Relaxed structures: Ga4Te2SeS

The amount of Hg in Ga4Te2SeS was varied, by putting it in place of one Ga atom (site 3 of 4) in cells of 32 and 8 atoms. In each cell the atoms and the lattice relaxed.

Hg substituting for Ga (site 3 of 4) in Ga4Te2SeS (P3m1), 6.25% Hg, spin-polarized, relaxed in PBE+D3(BJ) (GPAW):
{"group": "P3m1", "cell": {"a": 7.848, "c": 16.005}, "sites": [["Ga", "1a", 0, 0, 0.8281], ["Ga", "1b", "1/3", "2/3", 0.1728], ["Ga", "1b", "1/3", "2/3", 0.326], ["Ga", "3d", 0.3331, 0.1666, 0.3266], ["Ga", "3d", 0.3337, 0.1669, 0.1734], ["Ga", "3d", 0.5023, 0.0045, 0.8155], ["Ga", "3d", 0.5064, 0.0127, 0.661], ["Hg", "1a", 0, 0, 0.6717], ["S", "1b", "1/3", "2/3", 0.6106], ["S", "3d", 0.3515, 0.1758, 0.5994], ["Se", "1a", 0, 0, 0.1037], ["Se", "3d", 0, 0.5, 0.1032], ["Te", "1a", 0, 0, 0.4101], ["Te", "1b", "1/3", "2/3", 0.8961], ["Te", "3d", 0.0005, 0.5002, 0.4097], ["Te", "3d", 0.3402, 0.1701, 0.9049]]}

Hg substituting for Ga (site 3 of 4) in Ga4Te2SeS (P3m1), 25% Hg, relaxed in PBE+D3(BJ) (GPAW):
8
Lattice="4.0098 0 0 -2.0049 3.4726 0 0 0 15.7489" pbc="T T T"
Se 2.005 1.158 1.637
Ga 0 2.315 2.721
Ga 0 2.315 5.184
Te 2.005 1.158 6.477
S 0 2.315 9.366
Hg 2.005 1.158 10.39
Ga 2.005 1.158 12.955
Te 0 2.315 14.265
